Relaxed structures: ZrNiSi

In ZrNiSi, every Zr atom was replaced by Nb or Ta. Each began in the structure of ZrNiSi, and the atoms and the lattice relaxed within its symmetry.

ZrNiSi (P-62m), relaxed in optB86b-vdW (VASP):
{"group": "P-62m", "cell": {"a": 6.379, "c": 3.808}, "sites": [["Ni", "3g", 0, 0.7551, 0.5], ["Si", "1a", 0, 0, 0], ["Si", "2d", "1/3", "2/3", 0.5], ["Zr", "3f", 0, 0.4186, 0]]}

ZrNiSi (P-62m), relaxed in mBEEF (VASP):
{"group": "P-62m", "cell": {"a": 6.346, "c": 3.795}, "sites": [["Ni", "3g", 0, 0.7568, 0.5], ["Si", "1a", 0, 0, 0], ["Si", "2d", "1/3", "2/3", 0.5], ["Zr", "3f", 0, 0.419, 0]]}

ZrNiSi (P-62m), relaxed in r2SCAN+rVV10+SOC (our DFT code):
{"group": "P-62m", "cell": {"a": 6.346, "c": 3.812}, "sites": [["Ni", "3g", 0, 0.7559, 0.5], ["Si", "1a", 0, 0, 0], ["Si", "2d", "1/3", "2/3", 0.5], ["Zr", "3f", 0, 0.4198, 0]]}

NbNiSi (P-62m), relaxed in PBEsol (our DFT code):
{"group": "P-62m", "cell": {"a": 6.143, "c": 3.662}, "sites": [["Nb", "3f", 0, 0.4181, 0], ["Ni", "3g", 0, 0.7532, 0.5], ["Si", "1a", 0, 0, 0], ["Si", "2d", "1/3", "2/3", 0.5]]}

NbNiSi (P-62m), relaxed in optB86b-vdW (VASP):
{"group": "P-62m", "cell": {"a": 6.182, "c": 3.68}, "sites": [["Nb", "3f", 0, 0.4178, 0], ["Ni", "3g", 0, 0.7526, 0.5], ["Si", "1a", 0, 0, 0], ["Si", "2d", "1/3", "2/3", 0.5]]}

NbNiSi (P-62m), relaxed in mBEEF (VASP):
{"group": "P-62m", "cell": {"a": 6.139, "c": 3.642}, "sites": [["Nb", "3f", 0, 0.4175, 0], ["Ni", "3g", 0, 0.7534, 0.5], ["Si", "1a", 0, 0, 0], ["Si", "2d", "1/3", "2/3", 0.5]]}

NbNiSi (P-62m), relaxed in r2SCAN+rVV10+SOC (our DFT code):
{"group": "P-62m", "cell": {"a": 6.158, "c": 3.665}, "sites": [["Nb", "3f", 0, 0.4176, 0], ["Ni", "3g", 0, 0.7531, 0.5], ["Si", "1a", 0, 0, 0], ["Si", "2d", "1/3", "2/3", 0.5]]}

TaNiSi (P-62m), relaxed in optB86b-vdW (VASP):
{"group": "P-62m", "cell": {"a": 6.165, "c": 3.684}, "sites": [["Ni", "3g", 0, 0.7512, 0.5], ["Si", "1a", 0, 0, 0], ["Si", "2d", "1/3", "2/3", 0.5], ["Ta", "3f", 0, 0.4182, 0]]}

TaNiSi (P-62m), relaxed in mBEEF (VASP):
{"group": "P-62m", "cell": {"a": 6.104, "c": 3.639}, "sites": [["Ni", "3g", 0, 0.752, 0.5], ["Si", "1a", 0, 0, 0], ["Si", "2d", "1/3", "2/3", 0.5], ["Ta", "3f", 0, 0.4184, 0]]}

TaNiSi (P-62m), relaxed in r2SCAN+rVV10+SOC (our DFT code):
{"group": "P-62m", "cell": {"a": 6.129, "c": 3.66}, "sites": [["Ni", "3g", 0, 0.7516, 0.5], ["Si", "1a", 0, 0, 0], ["Si", "2d", "1/3", "2/3", 0.5], ["Ta", "3f", 0, 0.4183, 0]]}

TaNiSi (P-62m), held on the lattice of ZrNiSi, relaxed in r2SCAN (our DFT code):
{"group": "P-62m", "cell": {"a": 6.362, "c": 3.819}, "sites": [["Ni", "3g", 0, 0.7473, 0.5], ["Si", "1a", 0, 0, 0], ["Si", "2d", "1/3", "2/3", 0.5], ["Ta", "3f", 0, 0.4163, 0]]}

TaNiSi (P-62m), held on the lattice of ZrNiSi, relaxed in PBEsol (our DFT code):
{"group": "P-62m", "cell": {"a": 6.327, "c": 3.793}, "sites": [["Ni", "3g", 0, 0.7482, 0.5], ["Si", "1a", 0, 0, 0], ["Si", "2d", "1/3", "2/3", 0.5], ["Ta", "3f", 0, 0.4171, 0]]}

TaNiSi (P-62m), held on the lattice of ZrNiSi, relaxed in optB86b-vdW (VASP):
{"group": "P-62m", "cell": {"a": 6.379, "c": 3.808}, "sites": [["Ni", "3g", 0, 0.7471, 0.5], ["Si", "1a", 0, 0, 0], ["Si", "2d", "1/3", "2/3", 0.5], ["Ta", "3f", 0, 0.4161, 0]]}

TaNiSi (P-62m), held on the lattice of ZrNiSi, relaxed in mBEEF (VASP):
{"group": "P-62m", "cell": {"a": 6.346, "c": 3.794}, "sites": [["Ni", "3g", 0, 0.7476, 0.5], ["Si", "1a", 0, 0, 0], ["Si", "2d", "1/3", "2/3", 0.5], ["Ta", "3f", 0, 0.4162, 0]]}

TaNiSi (P-62m), held on the lattice of ZrNiSi, relaxed in r2SCAN+rVV10+SOC (our DFT code):
{"group": "P-62m", "cell": {"a": 6.346, "c": 3.812}, "sites": [["Ni", "3g", 0, 0.7476, 0.5], ["Si", "1a", 0, 0, 0], ["Si", "2d", "1/3", "2/3", 0.5], ["Ta", "3f", 0, 0.4168, 0]]}
